Tetragonal FeCo9Zn2 from first principles

FeCo9Zn2 was derived from FePd9Zn2 (P4/mmm) by replacing Pd by Co.

GPAW relaxed the cell in PBEsol, with GPAW's PBE PAW data sets, plane waves to 650 eV, Gaussian smearing of 0.1 eV. That geometry also served for r2SCAN (VASP). A copy was also relaxed with the machine-learned potential PET-OMat-S.

Computing times, on virtual CPUs of a shared AMD EPYC server
Method | k-points | One run
PBEsol (GPAW) | 8×8×3 | 4.8 min on 8 CPUs
r2SCAN (VASP) | 8×8×3 | not given
PET-OMat-S | n/a | under 1 s on 1 CPU
PBEsol+DMFT (w2dynamics) | 10×10×4 | not given
One run is the wall time to compute the 12-atom cell from scratch, at fixed geometry with those k-points, plus any analysis of its bands, orbitals and charges, which differs between methods. DMFT's k-points and times are for primitive cells, which can have fewer atoms, and one run covers its bands and all the iterations of its loop.

The density of states is a broadened average over interpolated bands, and can be 20% or more from the value at the Fermi level itself. The spins were started parallel, and another order may lie lower.

Property | PBEsol | PET-OMat-S | r2SCAN
Formation energy (eV/atom) | 0.055 | 0.050 | n/a
Spin moment per atom (μB) | 1.32 | n/a | 1.53
Volume per atom (Å³) | 10.90 | 11.35 | n/a
Bulk modulus (GPa) | n/a | 161 | n/a
Density of states within 0.4 eV of E_F (states/eV per atom) | 1.32 | n/a | 0.78

It has no band gap in PBEsol, and the states at the Fermi level are mainly Co d. Dynamical mean-field theory (PBEsol+DMFT in w2dynamics; U = 7.3 eV and J = 0.88 eV on Co d; U = 6.6 eV and J = 0.82 eV on Fe d) describes the paramagnet at 600 K. Such results depend on U and J. The paramagnet is a metal whose quasiparticles are damped, so its mass enhancement is rough. It has a mass enhancement of 2.7 and unscreened d moments of up to 1.5 μB.

At 0 K, PET-OMat-S finds no imaginary vibration in a supercell of 48 atoms. In PBEsol it is unstable against its elements.

The crystal is tetragonal, P4/mmm (No. 123), with a = 3.532 Å, c = 10.485 Å. Its sites are Fe 1a (0, 0, 0); Zn 2g (0, 0, 0.3317); Co 1c (1/2, 1/2, 0), 2e (0, 1/2, 1/2), 2h (1/2, 1/2, 0.3311), 4i (0, 1/2, 0.1629).